Relaxed structures: InN

In InN, every In atom was replaced by Ti, V, Zr or Nb. Each began in the structure of InN, and the atoms and the lattice relaxed within its symmetry.

ZrN (Fm-3m), held on the lattice of InN, relaxed in PBEsol (VASP):
{"group": "Fm-3m", "cell": {"a": 4.65}, "sites": [["N", "4b", 0, 0, 0.5], ["Zr", "4a", 0, 0, 0]]}
